Hf4PtCd (C2/m)

The starting structure is that of Ti2Ag (I4/mmm), with Ag replaced by equal parts of Pt and Cd and Ti replaced by Hf in one ordered arrangement.

Method
The DFT code relaxed the cell in PBE, with the DFT code's soft PAW datasets, plane waves to 420 eV, Gaussian smearing of 0.1 eV. A copy was also relaxed with the machine-learned potential PET-MAD-S 1.6.

Computing times, on virtual CPUs of a shared Intel Xeon (Granite Rapids) server
Method | k-points | One run
PBE | 11×6×11 | 91 s on 4 CPUs
r2SCAN | 11×6×11 | 2.8 min on 2 CPUs
PET-MAD-S 1.6 | n/a | under 1 s on 1 CPU
One run is the wall time to compute the 6-atom cell from scratch, at fixed geometry with those k-points, plus any analysis of its bands, orbitals and charges, which differs between methods.

The density of states is a broadened average over interpolated bands, and can be 20% or more from the value at the Fermi level itself.

Properties
Property | Method and value
Formation energy (eV/atom) | PBE gives −0.384, PET-MAD-S 1.6 gives −0.404
Volume per atom (Å³) | PBE gives 20.72, PET-MAD-S 1.6 gives 20.30
Bulk modulus (GPa) | PET-MAD-S 1.6 gives 120
Density of states at E_F (states/eV per atom) | PBE gives 0.61

It has no band gap in PBE.

Stability
At 0 K, PET-MAD-S 1.6 finds no imaginary vibration in a supercell of 12 atoms.

Structure
The crystal is monoclinic (C2/m). Its primitive cell in JSON:
{"lattice_angstrom": [[0.0, 3.2885, 0.0], [-1.5593, 0.0, 6.3758], [5.9712, -1.6442, -0.1768]], "species": ["Cd", "Hf", "Hf", "Hf", "Hf", "Pt"], "fractional": [[0.0, 0.0, 0.0], [0.6654, 0.8252, 0.3309], [0.3416, 0.6593, 0.6832], [0.6584, 0.3407, 0.3168], [0.3346, 0.1748, 0.6691], [0.0, 0.5, 0.0]]}